Relaxed structures: Sr2ZnGa2

One point defect at a time was put into Sr2ZnGa2: Zn vacancy; Zn-on-Ga antisite (4-fold site); Ga vacancy (9-fold site). The perfect cell has 30 atoms. Its lattice was held, and the atoms relaxed.

Sr2ZnGa2 (C2/m), relaxed in r2SCAN:
{"group": "C2/m", "cell": {"a": 10.958, "b": 4.776, "c": 11.329, "beta": 117.64}, "sites": [["Ga", "4i", 0.0818, 0, 0.9438], ["Ga", "4i", 0.109, 0.5, 0.6096], ["Sr", "4i", 0.0882, 0, 0.3865], ["Sr", "4i", 0.1869, 0.5, 0.164], ["Zn", "4i", 0.1253, 0.5, 0.851]]}

A neutral Zn vacancy in Sr2ZnGa2 (C2/m), 30-atom cell, relaxed in r2SCAN:
29
Lattice="5.4786 7.1636 0.0397 -5.4786 7.1636 -0.0397 -5.3283 0 9.9974" pbc="T T T"
Ga -1.1 4.613 0.549
Ga -1.1 9.714 0.549
Ga 4.298 7.164 0.625
Zn -2.138 2.367 1.482
Zn -2.138 11.96 1.482
Sr -4.167 4.926 1.602
Sr -4.167 9.401 1.602
Sr 1.133 7.164 1.671
Sr -6.603 7.164 3.835
Ga -3.297 2.394 3.878
Sr -1.102 4.758 3.871
Sr -1.102 9.569 3.871
Ga -3.297 11.933 3.878
Ga -3.37 7.164 4.05
Ga -2.064 2.408 6.096
Ga -2.067 7.164 6.12
Sr 1.254 7.164 6.083
Ga -2.064 11.919 6.096
Sr -4.272 4.776 6.162
Sr -4.272 9.551 6.162
Sr -1.033 4.812 8.321
Sr -1.033 9.515 8.321
Zn -3.161 2.379 8.496
Sr -6.546 7.164 8.48
Zn -3.161 11.948 8.496
Zn -3.169 7.164 8.588
Ga -9.794 7.164 9.203
Ga -4.104 4.719 9.47
Ga -4.104 9.608 9.47

A neutral Zn vacancy in Sr2ZnGa2 (C2/m), 30-atom cell, relaxed in PBEsol:
29
Lattice="5.4271 7.0709 0.0276 -5.4271 7.0709 -0.0276 -5.2994 0 9.8837" pbc="T T T"
Ga -1.14 4.574 0.518
Ga -1.14 9.568 0.518
Ga 4.232 7.071 0.604
Zn -2.147 2.332 1.451
Zn -2.147 11.81 1.451
Sr -4.175 4.848 1.604
Sr -4.175 9.294 1.604
Sr 1.084 7.071 1.665
Ga -3.291 2.364 3.819
Sr -1.1 4.687 3.82
Sr -6.542 7.071 3.807
Sr -1.1 9.455 3.82
Ga -3.291 11.778 3.819
Ga -3.338 7.071 3.967
Ga -2.042 2.372 6.047
Sr 1.226 7.071 5.995
Ga -2.042 11.77 6.047
Sr -4.236 4.712 6.099
Ga -2.043 7.071 6.07
Sr -4.236 9.43 6.099
Sr -1.009 4.752 8.208
Sr -1.009 9.39 8.208
Sr -6.468 7.071 8.342
Zn -3.121 2.347 8.434
Zn -3.121 11.794 8.434
Zn -3.14 7.071 8.509
Ga -9.685 7.071 9.112
Ga -4.064 4.67 9.372
Ga -4.064 9.472 9.372

A neutral Zn-on-Ga antisite (4-fold site) in Sr2ZnGa2 (C2/m), 30-atom cell, relaxed in r2SCAN:
30
Lattice="5.4786 7.1636 0.0397 -5.4786 7.1636 -0.0397 -5.3283 0 9.9974" pbc="T T T"
Ga -1.209 4.797 0.551
Ga 4.274 7.164 0.575
Ga -1.209 9.53 0.551
Zn -2.18 2.396 1.474
Zn -2.09 7.164 1.542
Zn -2.18 11.931 1.474
Sr -4.31 4.78 1.597
Sr -4.31 9.547 1.597
Sr 1.174 7.164 1.68
Sr -6.56 7.164 3.814
Ga -3.28 2.379 3.896
Sr -1.097 4.759 3.875
Ga -3.274 7.164 3.887
Sr -1.097 9.568 3.875
Ga -3.28 11.948 3.896
Ga -2.052 2.386 6.103
Sr -4.233 4.773 6.141
Ga -2.046 7.164 6.099
Sr 1.24 7.164 6.143
Sr -4.233 9.554 6.141
Ga -2.052 11.941 6.103
Sr -6.499 7.164 8.335
Sr -1.024 4.776 8.388
Sr -1.024 9.551 8.388
Zn -3.15 2.381 8.529
Zn -3.156 7.164 8.54
Zn -3.15 11.946 8.529
Zn -9.64 7.164 9.348
Ga -4.138 4.789 9.446
Ga -4.138 9.538 9.446

A neutral Zn-on-Ga antisite (4-fold site) in Sr2ZnGa2 (C2/m), 30-atom cell, relaxed in PBEsol:
30
Lattice="5.4271 7.0709 0.0276 -5.4271 7.0709 -0.0276 -5.2994 0 9.8837" pbc="T T T"
Ga -1.216 4.729 0.54
Ga -1.216 9.413 0.54
Ga 4.219 7.071 0.553
Zn -2.177 2.362 1.438
Zn -2.177 11.78 1.438
Zn -2.11 7.071 1.485
Sr -4.299 4.715 1.603
Sr -4.299 9.427 1.603
Sr 1.129 7.071 1.669
Ga -3.27 2.347 3.834
Sr -1.096 4.699 3.83
Sr -6.507 7.071 3.781
Ga -3.266 7.071 3.824
Sr -1.096 9.443 3.83
Ga -3.27 11.795 3.834
Ga -2.032 7.071 6.046
Ga -2.035 2.354 6.053
Sr -4.209 4.71 6.071
Sr 1.213 7.071 6.071
Sr -4.209 9.432 6.071
Ga -2.035 11.788 6.053
Sr -6.43 7.071 8.23
Sr -1.002 4.718 8.268
Sr -1.002 9.424 8.268
Zn -3.121 2.356 8.453
Zn -3.131 7.071 8.455
Zn -3.121 11.786 8.453
Ga -4.098 4.728 9.342
Zn -9.531 7.071 9.28
Ga -4.098 9.414 9.342

A neutral Ga vacancy (9-fold site) in Sr2ZnGa2 (C2/m), 30-atom cell, relaxed in r2SCAN:
29
Lattice="5.4786 7.1636 0.0397 -5.4786 7.1636 -0.0397 -5.3283 0 9.9974" pbc="T T T"
Ga -1.195 4.769 0.57
Ga 4.341 7.164 0.648
Ga -1.195 9.558 0.57
Zn -2.186 7.164 1.274
Zn -2.16 2.396 1.502
Zn -2.16 11.931 1.502
Sr -4.326 4.731 1.583
Sr 1.199 7.164 1.63
Sr -4.326 9.596 1.583
Sr -6.632 7.164 3.845
Ga -3.287 2.484 3.889
Sr -1.136 4.936 3.891
Sr -1.136 9.391 3.891
Ga -3.287 11.843 3.889
Ga -2.025 2.383 6.084
Ga -2.025 11.945 6.084
Sr -4.213 4.774 6.166
Ga -1.993 7.164 6.2
Sr 1.252 7.164 6.197
Sr -4.213 9.553 6.166
Sr -6.462 7.164 8.266
Sr -1.031 4.773 8.408
Sr -1.031 9.554 8.408
Zn -3.169 2.386 8.504
Zn -3.2 7.164 8.489
Zn -3.169 11.941 8.504
Ga -9.585 7.164 9.426
Ga -4.142 4.797 9.46
Ga -4.142 9.53 9.46

A neutral Ga vacancy (9-fold site) in Sr2ZnGa2 (C2/m), 30-atom cell, relaxed in PBEsol:
29
Lattice="5.4271 7.0709 0.0276 -5.4271 7.0709 -0.0276 -5.2994 0 9.8837" pbc="T T T"
Ga -1.201 4.702 0.56
Ga 4.251 7.071 0.602
Ga -1.201 9.44 0.56
Zn -2.182 7.071 1.28
Zn -2.161 2.363 1.461
Zn -2.161 11.778 1.461
Sr -4.315 4.687 1.598
Sr 1.158 7.071 1.632
Sr -4.315 9.454 1.598
Ga -3.275 2.439 3.826
Sr -1.138 4.869 3.84
Sr -6.569 7.071 3.809
Sr -1.138 9.273 3.84
Ga -3.275 11.703 3.826
Ga -2.002 2.354 6.029
Ga -2.002 11.788 6.029
Sr -4.186 4.71 6.086
Ga -1.984 7.071 6.127
Sr 1.233 7.071 6.111
Sr -4.186 9.432 6.086
Sr -6.397 7.071 8.177
Sr -1.013 4.706 8.281
Sr -1.013 9.436 8.281
Zn -3.141 2.354 8.429
Zn -3.16 7.071 8.433
Zn -3.141 11.788 8.429
Ga -9.514 7.071 9.322
Ga -4.1 4.727 9.355
Ga -4.1 9.415 9.355
